Relaxed structures: CaCu2O3

A uniaxial stress strained CaCu2O3 along [100]. Positive strain is tensile. The atoms and the rest of the lattice relaxed, so that the only stress is the imposed one.

CaCu2O3 (Pmmn), relaxed in SG4 (VASP):
{"group": "Pmmn", "origin": 2, "cell": {"a": 4.071, "b": 10.057, "c": 3.563}, "sites": [["Ca", "2a", 0.25, 0.25, 0.8823], ["Cu", "4e", 0.25, 0.5854, 0.6248], ["O", "2b", 0.25, 0.75, 0.8599], ["O", "4e", 0.25, 0.0846, 0.4054]]}

CaCu2O3 (Pmmn), relaxed in HISS (our DFT code):
{"group": "Pmmn", "origin": 2, "cell": {"a": 4.073, "b": 10.098, "c": 3.547}, "sites": [["Ca", "2a", 0.25, 0.25, 0.8946], ["Cu", "4e", 0.25, 0.5855, 0.6188], ["O", "2b", 0.25, 0.75, 0.8466], ["O", "4e", 0.25, 0.0841, 0.4093]]}

CaCu2O3 (Pmmn), relaxed in optB88-vdW (CP2K):
{"group": "Pmmn", "origin": 2, "cell": {"a": 4.196, "b": 10.017, "c": 3.612}, "sites": [["Ca", "2a", 0.25, 0.25, 0.8827], ["Cu", "4e", 0.25, 0.5856, 0.63], ["O", "2b", 0.25, 0.75, 0.8841], ["O", "4e", 0.25, 0.0859, 0.4013]]}

CaCu2O3 (Pmmn), -3% uniaxial strain along [100], relaxed in r2SCAN (our DFT code) (doubtful):
{"group": "Pmmn", "origin": 2, "cell": {"a": 3.952, "b": 10.613, "c": 3.449}, "sites": [["Ca", "2a", 0.25, 0.25, 0.8912], ["Cu", "4e", 0.25, 0.5847, 0.6022], ["O", "2b", 0.25, 0.75, 0.7903], ["O", "4e", 0.25, 0.084, 0.4247]]}

CaCu2O3 (Pmmn), -3% uniaxial strain along [100], relaxed in PBEsol (our DFT code):
{"group": "Pmmn", "origin": 2, "cell": {"a": 3.944, "b": 10.383, "c": 3.518}, "sites": [["Ca", "2a", 0.25, 0.25, 0.8831], ["Cu", "4e", 0.25, 0.5854, 0.6134], ["O", "2b", 0.25, 0.75, 0.8218], ["O", "4e", 0.25, 0.0841, 0.4199]]}

CaCu2O3 (Pmmn), -3% uniaxial strain along [100], relaxed in SG4 (VASP):
{"group": "Pmmn", "origin": 2, "cell": {"a": 3.949, "b": 10.5, "c": 3.484}, "sites": [["Ca", "2a", 0.25, 0.25, 0.8822], ["Cu", "4e", 0.25, 0.5848, 0.6113], ["O", "2b", 0.25, 0.75, 0.812], ["O", "4e", 0.25, 0.0841, 0.4195]]}

CaCu2O3 (Pmmn), -3% uniaxial strain along [100], relaxed in HISS (our DFT code):
{"group": "Pmmn", "origin": 2, "cell": {"a": 3.951, "b": 10.472, "c": 3.485}, "sites": [["Ca", "2a", 0.25, 0.25, 0.8913], ["Cu", "4e", 0.25, 0.5848, 0.6076], ["O", "2b", 0.25, 0.75, 0.8047], ["O", "4e", 0.25, 0.0835, 0.4185]]}

CaCu2O3 (Pmmn), -3% uniaxial strain along [100], relaxed in HSE06 (our DFT code):
{"group": "Pmmn", "origin": 2, "cell": {"a": 3.978, "b": 10.367, "c": 3.568}, "sites": [["Ca", "2a", 0.25, 0.25, 0.8904], ["Cu", "4e", 0.25, 0.5856, 0.6125], ["O", "2b", 0.25, 0.75, 0.826], ["O", "4e", 0.25, 0.084, 0.4191]]}

CaCu2O3 (Pmmn), -3% uniaxial strain along [100], relaxed in optB88-vdW (CP2K) (doubtful: it relaxed to a cell whose proportions differ from the given one's by over 8%):
{"group": "Pmmn", "origin": 2, "cell": {"a": 4.07, "b": 10.279, "c": 3.609}, "sites": [["Ca", "2a", 0.25, 0.25, 0.8752], ["Cu", "4e", 0.25, 0.5852, 0.6271], ["O", "2b", 0.25, 0.75, 0.8623], ["O", "4e", 0.25, 0.0854, 0.4085]]}

CaCu2O3 (Pmmn), -1.5% uniaxial strain along [100], relaxed in r2SCAN (our DFT code):
{"group": "Pmmn", "origin": 2, "cell": {"a": 4.013, "b": 10.314, "c": 3.52}, "sites": [["Ca", "2a", 0.25, 0.25, 0.8865], ["Cu", "4e", 0.25, 0.5851, 0.6151], ["O", "2b", 0.25, 0.75, 0.83], ["O", "4e", 0.25, 0.0842, 0.4138]]}

CaCu2O3 (Pmmn), -1.5% uniaxial strain along [100], relaxed in PBEsol (our DFT code):
{"group": "Pmmn", "origin": 2, "cell": {"a": 4.005, "b": 10.163, "c": 3.556}, "sites": [["Ca", "2a", 0.25, 0.25, 0.8836], ["Cu", "4e", 0.25, 0.5856, 0.6198], ["O", "2b", 0.25, 0.75, 0.8445], ["O", "4e", 0.25, 0.0845, 0.4129]]}

CaCu2O3 (Pmmn), -1.5% uniaxial strain along [100], relaxed in SG4 (VASP):
{"group": "Pmmn", "origin": 2, "cell": {"a": 4.01, "b": 10.246, "c": 3.537}, "sites": [["Ca", "2a", 0.25, 0.25, 0.8811], ["Cu", "4e", 0.25, 0.5851, 0.6196], ["O", "2b", 0.25, 0.75, 0.8409], ["O", "4e", 0.25, 0.0844, 0.4112]]}

CaCu2O3 (Pmmn), -1.5% uniaxial strain along [100], relaxed in HISS (our DFT code):
{"group": "Pmmn", "origin": 2, "cell": {"a": 4.012, "b": 10.254, "c": 3.528}, "sites": [["Ca", "2a", 0.25, 0.25, 0.8923], ["Cu", "4e", 0.25, 0.5853, 0.6145], ["O", "2b", 0.25, 0.75, 0.8303], ["O", "4e", 0.25, 0.0838, 0.4131]]}

CaCu2O3 (Pmmn), -1.5% uniaxial strain along [100], relaxed in HSE06 (our DFT code):
{"group": "Pmmn", "origin": 2, "cell": {"a": 4.04, "b": 10.2, "c": 3.588}, "sites": [["Ca", "2a", 0.25, 0.25, 0.8936], ["Cu", "4e", 0.25, 0.5858, 0.6161], ["O", "2b", 0.25, 0.75, 0.8416], ["O", "4e", 0.25, 0.0845, 0.415]]}

CaCu2O3 (Pmmn), -1.5% uniaxial strain along [100], relaxed in optB88-vdW (CP2K):
{"group": "Pmmn", "origin": 2, "cell": {"a": 4.133, "b": 10.098, "c": 3.615}, "sites": [["Ca", "2a", 0.25, 0.25, 0.8747], ["Cu", "4e", 0.25, 0.5851, 0.632], ["O", "2b", 0.25, 0.75, 0.8807], ["O", "4e", 0.25, 0.0853, 0.4001]]}

CaCu2O3 (Pmmn), +1.5% uniaxial strain along [100], relaxed in r2SCAN (our DFT code):
{"group": "Pmmn", "origin": 2, "cell": {"a": 4.135, "b": 9.978, "c": 3.559}, "sites": [["Ca", "2a", 0.25, 0.25, 0.889], ["Cu", "4e", 0.25, 0.5856, 0.6247], ["O", "2b", 0.25, 0.75, 0.8652], ["O", "4e", 0.25, 0.0845, 0.4043]]}

CaCu2O3 (Pmmn), +1.5% uniaxial strain along [100], relaxed in PBEsol (our DFT code):
{"group": "Pmmn", "origin": 2, "cell": {"a": 4.127, "b": 9.877, "c": 3.574}, "sites": [["Ca", "2a", 0.25, 0.25, 0.8888], ["Cu", "4e", 0.25, 0.586, 0.6261], ["O", "2b", 0.25, 0.75, 0.8711], ["O", "4e", 0.25, 0.0849, 0.4051]]}

CaCu2O3 (Pmmn), +1.5% uniaxial strain along [100], relaxed in SG4 (VASP):
{"group": "Pmmn", "origin": 2, "cell": {"a": 4.132, "b": 9.917, "c": 3.569}, "sites": [["Ca", "2a", 0.25, 0.25, 0.8844], ["Cu", "4e", 0.25, 0.5856, 0.6281], ["O", "2b", 0.25, 0.75, 0.8734], ["O", "4e", 0.25, 0.0847, 0.4015]]}

CaCu2O3 (Pmmn), +1.5% uniaxial strain along [100], relaxed in HISS (our DFT code):
{"group": "Pmmn", "origin": 2, "cell": {"a": 4.134, "b": 9.971, "c": 3.556}, "sites": [["Ca", "2a", 0.25, 0.25, 0.8973], ["Cu", "4e", 0.25, 0.5858, 0.6215], ["O", "2b", 0.25, 0.75, 0.8593], ["O", "4e", 0.25, 0.0843, 0.4067]]}

CaCu2O3 (Pmmn), +1.5% uniaxial strain along [100], relaxed in HSE06 (our DFT code):
{"group": "Pmmn", "origin": 2, "cell": {"a": 4.163, "b": 9.956, "c": 3.599}, "sites": [["Ca", "2a", 0.25, 0.25, 0.9003], ["Cu", "4e", 0.25, 0.5862, 0.6211], ["O", "2b", 0.25, 0.75, 0.864], ["O", "4e", 0.25, 0.085, 0.4098]]}

CaCu2O3 (Pmmn), +1.5% uniaxial strain along [100], relaxed in optB88-vdW (CP2K):
{"group": "Pmmn", "origin": 2, "cell": {"a": 4.259, "b": 9.84, "c": 3.609}, "sites": [["Ca", "2a", 0.25, 0.25, 0.8769], ["Cu", "4e", 0.25, 0.5852, 0.6418], ["O", "2b", 0.25, 0.75, 0.9081], ["O", "4e", 0.25, 0.085, 0.3918]]}

CaCu2O3 (Pmmn), +3% uniaxial strain along [100], relaxed in r2SCAN (our DFT code):
{"group": "Pmmn", "origin": 2, "cell": {"a": 4.196, "b": 9.861, "c": 3.561}, "sites": [["Ca", "2a", 0.25, 0.25, 0.8912], ["Cu", "4e", 0.25, 0.5858, 0.6276], ["O", "2b", 0.25, 0.75, 0.8771], ["O", "4e", 0.25, 0.0846, 0.4014]]}

CaCu2O3 (Pmmn), +3% uniaxial strain along [100], relaxed in PBEsol (our DFT code):
{"group": "Pmmn", "origin": 2, "cell": {"a": 4.188, "b": 9.772, "c": 3.571}, "sites": [["Ca", "2a", 0.25, 0.25, 0.8913], ["Cu", "4e", 0.25, 0.5862, 0.6285], ["O", "2b", 0.25, 0.75, 0.8814], ["O", "4e", 0.25, 0.085, 0.4024]]}

CaCu2O3 (Pmmn), +3% uniaxial strain along [100], relaxed in SG4 (VASP):
{"group": "Pmmn", "origin": 2, "cell": {"a": 4.193, "b": 9.806, "c": 3.567}, "sites": [["Ca", "2a", 0.25, 0.25, 0.8867], ["Cu", "4e", 0.25, 0.5858, 0.6307], ["O", "2b", 0.25, 0.75, 0.8844], ["O", "4e", 0.25, 0.0847, 0.3986]]}

CaCu2O3 (Pmmn), +3% uniaxial strain along [100], relaxed in HISS (our DFT code):
{"group": "Pmmn", "origin": 2, "cell": {"a": 4.196, "b": 9.867, "c": 3.557}, "sites": [["Ca", "2a", 0.25, 0.25, 0.9003], ["Cu", "4e", 0.25, 0.5861, 0.6238], ["O", "2b", 0.25, 0.75, 0.8696], ["O", "4e", 0.25, 0.0844, 0.4047]]}

CaCu2O3 (Pmmn), +3% uniaxial strain along [100], relaxed in HSE06 (our DFT code):
{"group": "Pmmn", "origin": 2, "cell": {"a": 4.224, "b": 9.866, "c": 3.595}, "sites": [["Ca", "2a", 0.25, 0.25, 0.9036], ["Cu", "4e", 0.25, 0.5864, 0.623], ["O", "2b", 0.25, 0.75, 0.8724], ["O", "4e", 0.25, 0.0852, 0.4083]]}

CaCu2O3 (Pmmn), +3% uniaxial strain along [100], relaxed in optB88-vdW (CP2K):
{"group": "Pmmn", "origin": 2, "cell": {"a": 4.322, "b": 9.828, "c": 3.594}, "sites": [["Ca", "2a", 0.25, 0.25, 0.8871], ["Cu", "4e", 0.25, 0.5857, 0.6349], ["O", "2b", 0.25, 0.75, 0.9023], ["O", "4e", 0.25, 0.0858, 0.3955]]}

CaCu2O3 (Pmmn), +3% uniaxial strain along [100], other dimensions held, relaxed in r2SCAN (our DFT code):
{"group": "Pmmn", "origin": 2, "cell": {"a": 4.196, "b": 10.119, "c": 3.549}, "sites": [["Ca", "2a", 0.25, 0.25, 0.9088], ["Cu", "4e", 0.25, 0.5859, 0.6129], ["O", "2b", 0.25, 0.75, 0.844], ["O", "4e", 0.25, 0.0856, 0.4183]]}

CaCu2O3 (Pmmn), +3% uniaxial strain along [100], other dimensions held, relaxed in PBEsol (our DFT code):
{"group": "Pmmn", "origin": 2, "cell": {"a": 4.188, "b": 10.005, "c": 3.571}, "sites": [["Ca", "2a", 0.25, 0.25, 0.9082], ["Cu", "4e", 0.25, 0.5863, 0.615], ["O", "2b", 0.25, 0.75, 0.8512], ["O", "4e", 0.25, 0.086, 0.4185]]}

CaCu2O3 (Pmmn), +3% uniaxial strain along [100], other dimensions held, relaxed in SG4 (VASP):
{"group": "Pmmn", "origin": 2, "cell": {"a": 4.193, "b": 10.054, "c": 3.563}, "sites": [["Ca", "2a", 0.25, 0.25, 0.9047], ["Cu", "4e", 0.25, 0.5859, 0.6161], ["O", "2b", 0.25, 0.75, 0.8522], ["O", "4e", 0.25, 0.0859, 0.4158]]}

CaCu2O3 (Pmmn), +3% uniaxial strain along [100], other dimensions held, relaxed in HISS (our DFT code):
{"group": "Pmmn", "origin": 2, "cell": {"a": 4.196, "b": 10.094, "c": 3.548}, "sites": [["Ca", "2a", 0.25, 0.25, 0.9155], ["Cu", "4e", 0.25, 0.5861, 0.6115], ["O", "2b", 0.25, 0.75, 0.841], ["O", "4e", 0.25, 0.0851, 0.4187]]}

CaCu2O3 (Pmmn), +3% uniaxial strain along [100], other dimensions held, relaxed in HSE06 (our DFT code):
{"group": "Pmmn", "origin": 2, "cell": {"a": 4.224, "b": 10.067, "c": 3.597}, "sites": [["Ca", "2a", 0.25, 0.25, 0.9178], ["Cu", "4e", 0.25, 0.5864, 0.612], ["O", "2b", 0.25, 0.75, 0.8475], ["O", "4e", 0.25, 0.0858, 0.4212]]}

CaCu2O3 (Pmmn), +3% uniaxial strain along [100], other dimensions held, relaxed in optB88-vdW (CP2K):
{"group": "Pmmn", "origin": 2, "cell": {"a": 4.322, "b": 10.02, "c": 3.613}, "sites": [["Ca", "2a", 0.25, 0.25, 0.9009], ["Cu", "4e", 0.25, 0.5862, 0.6252], ["O", "2b", 0.25, 0.75, 0.8813], ["O", "4e", 0.25, 0.0867, 0.4106]]}
